Relaxed structures: SnGeSTe

Shear strain was applied to SnGeSTe between [1-100] and [0001]. The strain is the decrease of the right angle between them, in hundredths of a radian. Only the atoms relaxed in the strained cells.

SnGeSTe (R3m), +1.12% shear strain between [1-100] and [0001], relaxed in r2SCAN+rVV10 (VASP):
{"group": "Cm", "cell": {"a": 7.141, "b": 4.123, "c": 7.465, "beta": 107.95}, "sites": [["Ge", "2a", 0.0082, 0.5, 0.5183], ["S", "2a", 0.2483, 0.5, 0.2503], ["Sn", "2a", 0.0223, 0, 0.0649], ["Te", "2a", 0.2422, 0, 0.7295]]}

SnGeSTe (R3m), +1.12% shear strain between [1-100] and [0001], relaxed in rev-vdW-DF2 (VASP):
{"group": "Cm", "cell": {"a": 7.198, "b": 4.156, "c": 7.409, "beta": 108.25}, "sites": [["Ge", "2a", 0.0066, 0.5, 0.5127], ["S", "2a", 0.25, 0.5, 0.2562], ["Sn", "2a", 0.0218, 0, 0.0625], ["Te", "2a", 0.2427, 0, 0.7315]]}

SnGeSTe (R3m), +2.25% shear strain between [1-100] and [0001], relaxed in r2SCAN+rVV10 (VASP):
{"group": "Cm", "cell": {"a": 7.142, "b": 4.123, "c": 7.44, "beta": 107.37}, "sites": [["Ge", "2a", 0.0107, 0.5, 0.5183], ["S", "2a", 0.2462, 0.5, 0.2504], ["Sn", "2a", 0.0228, 0, 0.0648], ["Te", "2a", 0.2413, 0, 0.7295]]}

SnGeSTe (R3m), +2.25% shear strain between [1-100] and [0001], relaxed in rev-vdW-DF2 (VASP):
{"group": "Cm", "cell": {"a": 7.198, "b": 4.156, "c": 7.383, "beta": 107.67}, "sites": [["Ge", "2a", 0.0089, 0.5, 0.5127], ["S", "2a", 0.2479, 0.5, 0.2563], ["Sn", "2a", 0.0227, 0, 0.0624], ["Te", "2a", 0.2414, 0, 0.7316]]}

SnGeSTe (R3m), +3.38% shear strain between [1-100] and [0001], relaxed in r2SCAN+rVV10 (VASP):
{"group": "Cm", "cell": {"a": 7.142, "b": 4.123, "c": 7.415, "beta": 106.78}, "sites": [["Ge", "2a", 0.0132, 0.5, 0.5181], ["S", "2a", 0.244, 0.5, 0.2505], ["Sn", "2a", 0.0234, 0, 0.0647], ["Te", "2a", 0.2405, 0, 0.7297]]}

SnGeSTe (R3m), +3.38% shear strain between [1-100] and [0001], relaxed in rev-vdW-DF2 (VASP):
{"group": "Cm", "cell": {"a": 7.199, "b": 4.156, "c": 7.358, "beta": 107.09}, "sites": [["Ge", "2a", 0.0116, 0.5, 0.5126], ["S", "2a", 0.2456, 0.5, 0.2563], ["Sn", "2a", 0.0234, 0, 0.0623], ["Te", "2a", 0.2403, 0, 0.7318]]}
